Relaxed structures: Zr4NiCu

One point defect at a time was put into Zr4NiCu: Ni vacancy; Zr-on-Ni antisite. The perfect cell has 24 atoms. Its lattice was held, and the atoms relaxed.

A neutral Ni vacancy in Zr4NiCu (I422), 24-atom cell, relaxed in r2SCAN:
{"group": "I422", "cell": {"a": 9.298, "c": 10.345}, "sites": [["Cu", "4c", 0, 0.5, 0], ["Cu", "4e", 0, 0, 0.2556], ["Ni", "2b", 0, 0, 0.5], ["Ni", "4d", 0, 0.5, 0.25], ["Zr", "16k", 0.0879, 0.2499, 0.8732], ["Zr", "16k", 0.0906, 0.2516, 0.3752]]}

A neutral Ni vacancy in Zr4NiCu (I422), 24-atom cell, relaxed in PBEsol:
{"group": "I422", "cell": {"a": 9.233, "c": 10.13}, "sites": [["Cu", "4c", 0, 0.5, 0], ["Cu", "4e", 0, 0, 0.2541], ["Ni", "2b", 0, 0, 0.5], ["Ni", "4d", 0, 0.5, 0.25], ["Zr", "16k", 0.0891, 0.2497, 0.8739], ["Zr", "16k", 0.0907, 0.2513, 0.3752]]}

A neutral Zr-on-Ni antisite in Zr4NiCu (I422), 24-atom cell, relaxed in r2SCAN:
{"group": "I422", "cell": {"a": 9.298, "c": 10.345}, "sites": [["Cu", "4c", 0, 0.5, 0], ["Cu", "4e", 0, 0, 0.2555], ["Ni", "2b", 0, 0, 0.5], ["Ni", "4d", 0, 0.5, 0.25], ["Zr", "2a", 0, 0, 0], ["Zr", "16k", 0.0876, 0.2466, 0.3754], ["Zr", "16k", 0.0934, 0.2626, 0.8704]]}

A neutral Zr-on-Ni antisite in Zr4NiCu (I422), 24-atom cell, relaxed in PBEsol:
{"group": "I422", "cell": {"a": 9.233, "c": 10.13}, "sites": [["Cu", "4c", 0, 0.5, 0], ["Cu", "4e", 0, 0, 0.2565], ["Ni", "2b", 0, 0, 0.5], ["Ni", "4d", 0, 0.5, 0.25], ["Zr", "2a", 0, 0, 0], ["Zr", "16k", 0.0884, 0.2474, 0.3754], ["Zr", "16k", 0.0937, 0.2614, 0.8706]]}
